Relaxed structures: Pb3STe2

One point defect at a time was put into Pb3STe2: Pb vacancy (next to 4 S and 2 Te); Pb vacancy (next to 1 S and 5 Te); O interstitial. The perfect cell has 30 atoms. Its lattice was held, and the atoms relaxed.

A neutral Pb vacancy (next to 4 S and 2 Te) in Pb3STe2 (I4/mmm), 30-atom cell, relaxed in PBEsol:
{"group": "I4/m", "cell": {"a": 9.956, "c": 18.759}, "sites": [["Pb", "4e", 0, 0, 0.155], ["Pb", "8h", 0.089, 0.6949, 0], ["Pb", "16i", 0.1002, 0.7035, 0.3505], ["S", "2a", 0, 0, 0], ["S", "8h", 0.0966, 0.6709, 0.5], ["Te", "4e", 0, 0, 0.3299], ["Te", "16i", 0.0994, 0.698, 0.1724]]}

A neutral Pb vacancy (next to 1 S and 5 Te) in Pb3STe2 (I4/mmm), 30-atom cell, relaxed in PBEsol:
29
Lattice="8.9048 -4.4525 0 -4.4522 -8.9046 0 2.2263 -6.6786 -9.3795" pbc="T T T"
Pb 4.453 -17.809 -9.307
S 2.226 -11.131 -9.275
Pb 2.252 -15.586 -6.501
Pb 6.677 -15.609 -6.5
Pb 6.681 -11.106 -6.5
Pb 2.201 -6.676 -6.501
Pb 2.226 -11.131 -6.409
Te -0.001 -13.377 -6.191
Te 4.472 -13.358 -6.191
Te -0.02 -8.904 -6.191
Te 4.454 -8.885 -6.191
Te 8.905 -8.905 -6.082
Te -2.254 -11.198 -3.194
Te 6.707 -11.063 -3.194
Te 6.745 -6.708 -3.194
Te 2.16 -6.649 -3.194
Te 2.226 -11.131 -3.145
Pb 4.554 -13.311 -2.915
Pb -0.101 -8.951 -2.915
Pb 4.406 -8.804 -2.914
Pb 4.499 -4.554 -2.914
S 4.5 -9.031 -0.01
S 0.127 -8.856 -0.009
Pb 1.974 -6.682 -0.046
Pb 6.931 -6.675 -0.046
Pb -2.229 -6.425 -0.046
S 8.777 -4.501 -0.009
S 4.405 -4.326 -0.01
Pb 2.229 -2.48 -0.046

A neutral O interstitial in Pb3STe2 (I4/mmm), 30-atom cell, relaxed in PBEsol:
{"group": "I-4", "cell": {"a": 9.956, "c": 18.759}, "sites": [["O", "2d", 0, 0.5, 0.75], ["Pb", "2b", 0, 0, 0.5], ["Pb", "4e", 0, 0, 0.1528], ["Pb", "8g", 0.0865, 0.6761, 0.6746], ["Pb", "8g", 0.087, 0.6974, 0.3514], ["Pb", "8g", 0.149, 0.717, 0.0085], ["S", "2a", 0, 0, 0], ["S", "8g", 0.0804, 0.7074, 0.5029], ["Te", "4e", 0, 0, 0.3277], ["Te", "8g", 0.1005, 0.7061, 0.1759], ["Te", "8g", 0.1132, 0.7171, 0.8455]]}
